Relaxed structures: W3Mo2

In W3Mo2, every Mo atom was replaced by Ti or Nb. Each began in the structure of W3Mo2, and the atoms and the lattice relaxed within its symmetry.

W3Nb2 (C2/m), held on the lattice of W3Mo2, relaxed in PBEsol (VASP):
{"group": "C2/m", "cell": {"a": 12.964, "b": 4.457, "c": 2.722, "beta": 98.03}, "sites": [["Nb", "4i", 0.1005, 0.5, 0.3996], ["W", "2a", 0, 0, 0], ["W", "4i", 0.2007, 0, 0.8026]]}
